Relaxed structures: Mg2Pd2Al

A uniaxial stress strained Mg2Pd2Al along [001]. Positive strain is tensile. Indices refer to the conventional cell of the ordered crystal (Immm). The atoms and the rest of the lattice relaxed, so that the only stress is the imposed one.

Mg2Pd2Al (Immm), relaxed in HSEsol (our DFT code):
{"group": "Immm", "cell": {"a": 3.957, "b": 5.529, "c": 7.806}, "sites": [["Al", "2b", 0, 0.5, 0.5], ["Mg", "4i", 0, 0, 0.3056], ["Pd", "4g", 0, 0.2567, 0]]}

Mg2Pd2Al (Immm), relaxed in LDA (SIESTA):
{"group": "Immm", "cell": {"a": 3.996, "b": 5.459, "c": 7.666}, "sites": [["Al", "2b", 0, 0.5, 0.5], ["Mg", "4i", 0, 0, 0.3051], ["Pd", "4g", 0, 0.2585, 0]]}

Mg2Pd2Al (Immm), +0.5% uniaxial strain along [001], relaxed in r2SCAN (our DFT code):
{"group": "Immm", "cell": {"a": 4.012, "b": 5.538, "c": 7.82}, "sites": [["Al", "2b", 0, 0.5, 0.5], ["Mg", "4i", 0, 0, 0.3055], ["Pd", "4g", 0, 0.2571, 0]]}

Mg2Pd2Al (Immm), +0.5% uniaxial strain along [001], relaxed in PBEsol (our DFT code):
{"group": "Immm", "cell": {"a": 4.006, "b": 5.509, "c": 7.807}, "sites": [["Al", "2b", 0, 0.5, 0.5], ["Mg", "4i", 0, 0, 0.3055], ["Pd", "4g", 0, 0.2576, 0]]}

Mg2Pd2Al (Immm), +0.5% uniaxial strain along [001], relaxed in HSE06 (our DFT code):
{"group": "Immm", "cell": {"a": 3.976, "b": 5.573, "c": 7.902}, "sites": [["Al", "2b", 0, 0.5, 0.5], ["Mg", "4i", 0, 0, 0.3055], ["Pd", "4g", 0, 0.2563, 0]]}

Mg2Pd2Al (Immm), +0.5% uniaxial strain along [001], relaxed in LDA (SIESTA):
{"group": "Immm", "cell": {"a": 3.989, "b": 5.456, "c": 7.705}, "sites": [["Al", "2b", 0, 0.5, 0.5], ["Mg", "4i", 0, 0, 0.3049], ["Pd", "4g", 0, 0.2585, 0]]}

Mg2Pd2Al (Immm), +1% uniaxial strain along [001], relaxed in r2SCAN (our DFT code):
{"group": "Immm", "cell": {"a": 4.006, "b": 5.535, "c": 7.859}, "sites": [["Al", "2b", 0, 0.5, 0.5], ["Mg", "4i", 0, 0, 0.3053], ["Pd", "4g", 0, 0.2571, 0]]}

Mg2Pd2Al (Immm), +1% uniaxial strain along [001], relaxed in PBEsol (our DFT code):
{"group": "Immm", "cell": {"a": 4.001, "b": 5.505, "c": 7.846}, "sites": [["Al", "2b", 0, 0.5, 0.5], ["Mg", "4i", 0, 0, 0.3053], ["Pd", "4g", 0, 0.2577, 0]]}

Mg2Pd2Al (Immm), +1% uniaxial strain along [001], relaxed in HSE06 (our DFT code):
{"group": "Immm", "cell": {"a": 3.971, "b": 5.569, "c": 7.941}, "sites": [["Al", "2b", 0, 0.5, 0.5], ["Mg", "4i", 0, 0, 0.3054], ["Pd", "4g", 0, 0.2564, 0]]}

Mg2Pd2Al (Immm), +1% uniaxial strain along [001], relaxed in LDA (SIESTA):
{"group": "Immm", "cell": {"a": 3.982, "b": 5.453, "c": 7.743}, "sites": [["Al", "2b", 0, 0.5, 0.5], ["Mg", "4i", 0, 0, 0.3048], ["Pd", "4g", 0, 0.2585, 0]]}

Mg2Pd2Al (Immm), +1.5% uniaxial strain along [001], relaxed in r2SCAN (our DFT code):
{"group": "Immm", "cell": {"a": 4.001, "b": 5.531, "c": 7.898}, "sites": [["Al", "2b", 0, 0.5, 0.5], ["Mg", "4i", 0, 0, 0.3052], ["Pd", "4g", 0, 0.2571, 0]]}

Mg2Pd2Al (Immm), +1.5% uniaxial strain along [001], relaxed in PBEsol (our DFT code):
{"group": "Immm", "cell": {"a": 3.995, "b": 5.502, "c": 7.885}, "sites": [["Al", "2b", 0, 0.5, 0.5], ["Mg", "4i", 0, 0, 0.3052], ["Pd", "4g", 0, 0.2577, 0]]}

Mg2Pd2Al (Immm), +1.5% uniaxial strain along [001], relaxed in HSEsol (our DFT code):
{"group": "Immm", "cell": {"a": 3.942, "b": 5.519, "c": 7.903}, "sites": [["Al", "2b", 0, 0.5, 0.5], ["Mg", "4i", 0, 0, 0.3052], ["Pd", "4g", 0, 0.2569, 0]]}

Mg2Pd2Al (Immm), +1.5% uniaxial strain along [001], relaxed in HSE06 (our DFT code):
{"group": "Immm", "cell": {"a": 3.966, "b": 5.566, "c": 7.981}, "sites": [["Al", "2b", 0, 0.5, 0.5], ["Mg", "4i", 0, 0, 0.3053], ["Pd", "4g", 0, 0.2564, 0]]}

Mg2Pd2Al (Immm), +1.5% uniaxial strain along [001], relaxed in LDA (SIESTA):
{"group": "Immm", "cell": {"a": 3.976, "b": 5.45, "c": 7.782}, "sites": [["Al", "2b", 0, 0.5, 0.5], ["Mg", "4i", 0, 0, 0.3046], ["Pd", "4g", 0, 0.2586, 0]]}

Mg2Pd2Al (Immm), +1.5% uniaxial strain along [001], other dimensions held, relaxed in r2SCAN (our DFT code):
{"group": "Immm", "cell": {"a": 4.018, "b": 5.542, "c": 7.898}, "sites": [["Al", "2b", 0, 0.5, 0.5], ["Mg", "4i", 0, 0, 0.3054], ["Pd", "4g", 0, 0.2568, 0]]}

Mg2Pd2Al (Immm), +1.5% uniaxial strain along [001], other dimensions held, relaxed in PBEsol (our DFT code):
{"group": "Immm", "cell": {"a": 4.012, "b": 5.513, "c": 7.885}, "sites": [["Al", "2b", 0, 0.5, 0.5], ["Mg", "4i", 0, 0, 0.3054], ["Pd", "4g", 0, 0.2574, 0]]}

Mg2Pd2Al (Immm), +1.5% uniaxial strain along [001], other dimensions held, relaxed in HSE06 (our DFT code):
{"group": "Immm", "cell": {"a": 3.983, "b": 5.577, "c": 7.981}, "sites": [["Al", "2b", 0, 0.5, 0.5], ["Mg", "4i", 0, 0, 0.3055], ["Pd", "4g", 0, 0.2561, 0]]}

Mg2Pd2Al (Immm), +1.5% uniaxial strain along [001], other dimensions held, relaxed in LDA (SIESTA):
{"group": "Immm", "cell": {"a": 3.996, "b": 5.458, "c": 7.782}, "sites": [["Al", "2b", 0, 0.5, 0.5], ["Mg", "4i", 0, 0, 0.3048], ["Pd", "4g", 0, 0.2583, 0]]}
